Relaxed structures: Sr2CuTeO6

In Sr2CuTeO6, every Cu atom was replaced by Mn, Co, Ni or Zn. Each began in the structure of Sr2CuTeO6, and the atoms and the lattice relaxed within its symmetry.

Sr2NiTeO6 (I4/m), spin-polarized, relaxed in PBEsol (VASP):
{"group": "I4/m", "cell": {"a": 5.514, "c": 8.071}, "sites": [["Ni", "2a", 0, 0, 0], ["O", "4e", 0, 0, 0.2583], ["O", "8h", 0.1967, 0.7078, 0.5], ["Sr", "4d", 0, 0.5, 0.25], ["Te", "2b", 0, 0, 0.5]]}
